Zn2Si2S3Te3 (C2/m)

Zn2Si2S3Te3 was modelled from Cd2Si2S3Te3 (C2/m; itself made from Sb2Te3 by substitution) by replacing Cd by Zn.

Method
VASP relaxed the cell in rev-vdW-DF2, with PBE PAW potentials (Si, S, Zn, Te), a 450 eV cutoff, Gaussian smearing of 0.1 eV.

Computing times, on virtual CPUs of a shared server
Method | k-points | One run
rev-vdW-DF2 (VASP) | 8×5×8 | 4.1 min on 12 CPUs
One run is the wall time to compute the 10-atom cell from scratch, at fixed geometry with those k-points, plus any analysis of its bands, orbitals and charges, which differs between methods.

A machine-learned potential finds that this structure, once disturbed, distorts and gains at least 13 meV per atom. The density of states is a broadened average over interpolated bands, and can be 20% or more from the value at the Fermi level itself. In a related crystal, the density of states at E_F still moved on a denser k-mesh. The formation energy's elemental references include the S8 molecule.

Properties
Property | rev-vdW-DF2
Formation energy (eV/atom) | −0.268
Volume per atom (Å³) | 21.92
Density of states at E_F (states/eV per atom) | 0.27

It has no band gap in rev-vdW-DF2, and the states at the Fermi level are mainly Te p and S p.

Structure
The crystal is monoclinic, C2/m (No. 12), with a = 18.801 Å, b = 3.720 Å, c = 6.635 Å, β = 109.2°. Its sites are Si 4i (0.5908, 0, 0.222); S 4i (0.6611, 0, 0.012), 2a (0, 0, 0); Zn 4i (0.1036, 0, 0.800); Te 4i (0.1727, 0, 0.487), 2d (0, 1/2, 1/2).